Relaxed structures: ErOF

In ErOF, a fraction x of the Er atoms was replaced by La. Every composition used one cell of 12 atoms with 4 of these sites, and the atoms and the lattice relaxed.

LaOF (R-3m), relaxed in PBEsol (VASP):
{"group": "R-3m", "cell": {"a": 4.011, "c": 20.051}, "sites": [["F", "6c", 0, 0, 0.3709], ["La", "6c", 0, 0, 0.2418], ["O", "6c", 0, 0, 0.123]]}
